Monoclinic Gd2SeCl4 from first principles

The starting structure is that of Gd2SCl4 (C2/c), with S replaced by Se.

VASP relaxed the atoms and the lattice in PBE+U, with PBE PAW potentials (Cl, Se, Gd), a 520 eV cutoff, Gaussian smearing of 0.05 eV, U = 6 eV on Gd f and 4×3×2 k-points along the computed cell's own vectors. The spins are collinear and spin–orbit coupling is left out, so no moment has an orbital part. An atom's moment is the part within a sphere round it, so the atoms' moments needn't add up to the cell's. In a test, a search of spin orders like the one below ended with antiparallel spins for three in four known antiferromagnets, and with parallel ones for seven in eight ferromagnets.

Computing times, on virtual CPUs of a shared Intel Xeon server
Method | k-points | Work | Runs | Total CPU time
PBE+U (VASP) | 4×3×2 | 1 cell of 28 atoms, relaxed | 8 | 21 h
A total includes any relaxation, mostly from another method's geometry, and further runs for band edges, spin states, other properties or references, whose cells and meshes can differ.

The PBE+U formation energy is against the pure elements, each relaxed by the same method. It includes the fitted corrections of Wang et al. (2021) that the Materials Project uses: −0.614 eV for each Cl and −0.472 eV for each Se. In a test on known compounds, such values lay typically 0.05 eV per atom from measured enthalpies, and over 0.18 in one case of ten. It doesn't show whether the crystal is stable against other compounds.

The crystal is monoclinic (C2/c). Its 28-atom cell in POSCAR format:
Gd2SeCl4
1.0
0 6.4651 0
0.9771 0 -6.9996
-15.8705 0 -0.0647
Cl Se Gd
16 4 8
Direct
0.088 0.4129 0.5926
0.912 0.9129 0.5926
0.0749 0.3257 0.2187
0.9251 0.8257 0.2187
0.0749 0.1743 0.7813
0.9251 0.6743 0.7813
0.088 0.0871 0.4074
0.912 0.5871 0.4074
0.588 0.4129 0.0926
0.412 0.9129 0.0926
0.5749 0.3257 0.7187
0.4251 0.8257 0.7187
0.5749 0.1743 0.2813
0.4251 0.6743 0.2813
0.588 0.0871 0.9074
0.412 0.5871 0.9074
0.5675 0.25 0.5
0.4325 0.75 0.5
0.0675 0.25 0
0.9325 0.75 0
0.2912 0.082 0.6132
0.7088 0.582 0.6132
0.7088 0.918 0.3868
0.2912 0.418 0.3868
0.7912 0.082 0.1132
0.2088 0.582 0.1132
0.2088 0.918 0.8868
0.7912 0.418 0.8868

Spin moments in μB, in the same order of atoms:
PBE+U: 0.00 0.00 0.00 0.00 0.00 0.00 0.00 0.00 0.00 0.00 0.00 0.00 0.00 0.00 0.00 0.00 0.00 0.00 0.00 0.00 6.86 −6.86 6.86 −6.86 −6.86 6.86 −6.86 6.86

Net spin moment of the 28-atom cell: PBE+U gives 0.00 μB
Formation energy: PBE+U gives −2.576 eV/atom
Volume: PBE+U gives 25.66 Å³ per atom

In PBE+U the state given has antiparallel spins that cancel, and a gap at the computed k-points. Its spins started with sizes of 7 μB on Gd. The cell was doubled to hold this order. The crystal was first relaxed from a start with parallel spins, and two other patterns of signs were then tried at that geometry. The lower lay 1 meV per atom of Gd below the first state, so it was relaxed in its turn and is the one given. The first had parallel spins, with a net moment of 56.00 μB for this cell. So small a difference leaves the true order open. The relaxation kept the symmetry of the atoms and their starting spins. Any distortions of under 0.02 Å were then averaged out.